Relaxed structures: RhNi3Al4

In RhNi3Al4, one Rh atom in 4 was replaced by Pd or Pt. All runs used one cell of 32 atoms, in which the atoms and the lattice relaxed.

RhNi3Al4 (P4/mmm), relaxed in r2SCAN+SOC:
{"group": "P4/mmm", "cell": {"a": 2.901, "c": 11.543}, "sites": [["Al", "2h", 0.5, 0.5, 0.1223], ["Al", "2h", 0.5, 0.5, 0.3668], ["Ni", "1a", 0, 0, 0], ["Ni", "2g", 0, 0, 0.2456], ["Rh", "1b", 0, 0, 0.5]]}

Pd substituting for Rh in RhNi3Al4 (P4/mmm), 1 in 4, relaxed in r2SCAN:
{"group": "I4/mmm", "cell": {"a": 5.803, "c": 23.171}, "sites": [["Al", "16m", 0.2481, 0.2481, 0.4324], ["Al", "16m", 0.2494, 0.2494, 0.1891], ["Ni", "4d", 0, 0.5, 0.25], ["Ni", "4e", 0, 0, 0.1281], ["Ni", "4e", 0, 0, 0.2504], ["Ni", "4e", 0, 0, 0.3715], ["Ni", "8g", 0, 0.5, 0.1275], ["Pd", "2a", 0, 0, 0], ["Rh", "2b", 0, 0, 0.5], ["Rh", "4c", 0, 0.5, 0]]}

Pd substituting for Rh in RhNi3Al4 (P4/mmm), 1 in 4, relaxed in PBEsol:
{"group": "I4/mmm", "cell": {"a": 5.797, "c": 23.155}, "sites": [["Al", "16m", 0.2481, 0.2481, 0.4325], ["Al", "16m", 0.2494, 0.2494, 0.1891], ["Ni", "4d", 0, 0.5, 0.25], ["Ni", "4e", 0, 0, 0.128], ["Ni", "4e", 0, 0, 0.2504], ["Ni", "4e", 0, 0, 0.3715], ["Ni", "8g", 0, 0.5, 0.1275], ["Pd", "2a", 0, 0, 0], ["Rh", "2b", 0, 0, 0.5], ["Rh", "4c", 0, 0.5, 0]]}

Pd substituting for Rh in RhNi3Al4 (P4/mmm), 1 in 4, relaxed in r2SCAN+SOC:
{"group": "I4/mmm", "cell": {"a": 5.802, "c": 23.182}, "sites": [["Al", "16m", 0.2481, 0.2481, 0.4324], ["Al", "16m", 0.2494, 0.2494, 0.1891], ["Ni", "4d", 0, 0.5, 0.25], ["Ni", "4e", 0, 0, 0.1281], ["Ni", "4e", 0, 0, 0.2504], ["Ni", "4e", 0, 0, 0.3715], ["Ni", "8g", 0, 0.5, 0.1275], ["Pd", "2a", 0, 0, 0], ["Rh", "2b", 0, 0, 0.5], ["Rh", "4c", 0, 0.5, 0]]}

Pt substituting for Rh in RhNi3Al4 (P4/mmm), 1 in 4, relaxed in r2SCAN:
{"group": "I4/mmm", "cell": {"a": 5.794, "c": 23.248}, "sites": [["Al", "16m", 0.2472, 0.2472, 0.4321], ["Al", "16m", 0.2492, 0.2492, 0.1891], ["Ni", "4d", 0, 0.5, 0.25], ["Ni", "4e", 0, 0, 0.1279], ["Ni", "4e", 0, 0, 0.2506], ["Ni", "4e", 0, 0, 0.3711], ["Ni", "8g", 0, 0.5, 0.1277], ["Pt", "2a", 0, 0, 0], ["Rh", "2b", 0, 0, 0.5], ["Rh", "4c", 0, 0.5, 0]]}

Pt substituting for Rh in RhNi3Al4 (P4/mmm), 1 in 4, relaxed in PBEsol:
{"group": "I4/mmm", "cell": {"a": 5.788, "c": 23.243}, "sites": [["Al", "16m", 0.2471, 0.2471, 0.4322], ["Al", "16m", 0.2492, 0.2492, 0.1891], ["Ni", "4d", 0, 0.5, 0.25], ["Ni", "4e", 0, 0, 0.1279], ["Ni", "4e", 0, 0, 0.2506], ["Ni", "4e", 0, 0, 0.371], ["Ni", "8g", 0, 0.5, 0.1278], ["Pt", "2a", 0, 0, 0], ["Rh", "2b", 0, 0, 0.5], ["Rh", "4c", 0, 0.5, 0]]}

Pt substituting for Rh in RhNi3Al4 (P4/mmm), 1 in 4, relaxed in r2SCAN+SOC:
{"group": "I4/mmm", "cell": {"a": 5.792, "c": 23.261}, "sites": [["Al", "16m", 0.2473, 0.2473, 0.4321], ["Al", "16m", 0.2492, 0.2492, 0.1891], ["Ni", "4d", 0, 0.5, 0.25], ["Ni", "4e", 0, 0, 0.1279], ["Ni", "4e", 0, 0, 0.2506], ["Ni", "4e", 0, 0, 0.3712], ["Ni", "8g", 0, 0.5, 0.1277], ["Pt", "2a", 0, 0, 0], ["Rh", "2b", 0, 0, 0.5], ["Rh", "4c", 0, 0.5, 0]]}
